Relaxed structures: MnPdNiAu

In MnPdNiAu, one Ni atom in 8 was replaced by Cu, Ga or Ag. All runs used one cell of 32 atoms, in which the atoms and the lattice relaxed.

MnPdNiAu (I-4m2), spin-polarized, relaxed in PBEsol:
{"group": "I-4m2", "cell": {"a": 3.838, "c": 7.483}, "sites": [["Au", "2d", 0, 0.5, 0.75], ["Mn", "2a", 0, 0, 0], ["Ni", "2b", 0, 0, 0.5], ["Pd", "2c", 0, 0.5, 0.25]]}

Cu substituting for Ni in MnPdNiAu (I-4m2), 1 in 8, spin-polarized, relaxed in PBEsol:
{"group": "I-4m2", "cell": {"a": 7.691, "c": 14.949}, "sites": [["Au", "8i", 0, 0.25, 0.6259], ["Au", "8i", 0, 0.2508, 0.1246], ["Cu", "2a", 0, 0, 0], ["Mn", "2c", 0, 0.5, 0.25], ["Mn", "2d", 0, 0.5, 0.75], ["Mn", "4e", 0, 0, 0.2491], ["Mn", "8g", 0.2458, 0.2458, 0.5], ["Ni", "2b", 0, 0, 0.5], ["Ni", "4f", 0, 0.5, 0.5001], ["Ni", "8h", 0.2498, 0.2502, 0.25], ["Pd", "8i", 0, 0.2497, 0.3744], ["Pd", "8i", 0, 0.2501, 0.8755]]}

Cu substituting for Ni in MnPdNiAu (I-4m2), 1 in 8, spin-polarized, relaxed in r2SCAN (doubtful):
{"group": "I-4m2", "cell": {"a": 7.838, "c": 15.012}, "sites": [["Au", "8i", 0, 0.2499, 0.6256], ["Au", "8i", 0, 0.2501, 0.1249], ["Cu", "2a", 0, 0, 0], ["Mn", "2c", 0, 0.5, 0.25], ["Mn", "2d", 0, 0.5, 0.75], ["Mn", "4e", 0, 0, 0.2492], ["Mn", "8g", 0.2469, 0.2469, 0.5], ["Ni", "2b", 0, 0, 0.5], ["Ni", "4f", 0, 0.5, 0.0002], ["Ni", "8h", 0.2499, 0.2501, 0.25], ["Pd", "8i", 0, 0.2499, 0.8753], ["Pd", "8i", 0, 0.2501, 0.3746]]}

Ga substituting for Ni in MnPdNiAu (I-4m2), 1 in 8, spin-polarized, relaxed in PBEsol (doubtful):
{"group": "I-4m2", "cell": {"a": 7.72, "c": 14.927}, "sites": [["Au", "8i", 0, 0.2513, 0.6269], ["Au", "8i", 0, 0.2538, 0.1251], ["Ga", "2a", 0, 0, 0], ["Mn", "2c", 0, 0.5, 0.25], ["Mn", "2d", 0, 0.5, 0.75], ["Mn", "4e", 0, 0, 0.2488], ["Mn", "8g", 0.2404, 0.2404, 0.5], ["Ni", "2b", 0, 0, 0.5], ["Ni", "4f", 0, 0.5, 0.0001], ["Ni", "8h", 0.2492, 0.2508, 0.75], ["Pd", "8i", 0, 0.2481, 0.8779], ["Pd", "8i", 0, 0.2484, 0.3733]]}

Ga substituting for Ni in MnPdNiAu (I-4m2), 1 in 8, spin-polarized, relaxed in r2SCAN (doubtful):
{"group": "I-4m2", "cell": {"a": 7.858, "c": 14.994}, "sites": [["Au", "8i", 0, 0.251, 0.6272], ["Au", "8i", 0, 0.2536, 0.1246], ["Ga", "2a", 0, 0, 0], ["Mn", "2c", 0, 0.5, 0.25], ["Mn", "2d", 0, 0.5, 0.75], ["Mn", "4e", 0, 0, 0.2484], ["Mn", "8g", 0.2399, 0.2399, 0.5], ["Ni", "2b", 0, 0, 0.5], ["Ni", "4f", 0, 0.5, 0], ["Ni", "8h", 0.2495, 0.2505, 0.75], ["Pd", "8i", 0, 0.2477, 0.8787], ["Pd", "8i", 0, 0.2487, 0.373]]}

Ag substituting for Ni in MnPdNiAu (I-4m2), 1 in 8, spin-polarized, relaxed in PBEsol:
{"group": "I-4m2", "cell": {"a": 7.71, "c": 15.066}, "sites": [["Ag", "2a", 0, 0, 0], ["Au", "8i", 0, 0.2495, 0.6261], ["Au", "8i", 0, 0.2545, 0.1274], ["Mn", "2c", 0, 0.5, 0.25], ["Mn", "2d", 0, 0.5, 0.75], ["Mn", "4e", 0, 0, 0.2492], ["Mn", "8g", 0.243, 0.243, 0.5], ["Ni", "2b", 0, 0, 0.5], ["Ni", "4f", 0, 0.5, 0.5002], ["Ni", "8h", 0.2498, 0.2502, 0.25], ["Pd", "8i", 0, 0.2486, 0.3743], ["Pd", "8i", 0, 0.2532, 0.8724]]}

Ag substituting for Ni in MnPdNiAu (I-4m2), 1 in 8, spin-polarized, relaxed in r2SCAN (doubtful):
{"group": "I-4m2", "cell": {"a": 7.859, "c": 15.125}, "sites": [["Ag", "2a", 0, 0, 0], ["Au", "8i", 0, 0.2495, 0.6257], ["Au", "8i", 0, 0.2545, 0.1277], ["Mn", "2c", 0, 0.5, 0.25], ["Mn", "2d", 0, 0.5, 0.75], ["Mn", "4e", 0, 0, 0.2492], ["Mn", "8g", 0.2442, 0.2442, 0.5], ["Ni", "2b", 0, 0, 0.5], ["Ni", "4f", 0, 0.5, 0.0001], ["Ni", "8h", 0.25, 0.25, 0.75], ["Pd", "8i", 0, 0.2489, 0.3747], ["Pd", "8i", 0, 0.2536, 0.8721]]}
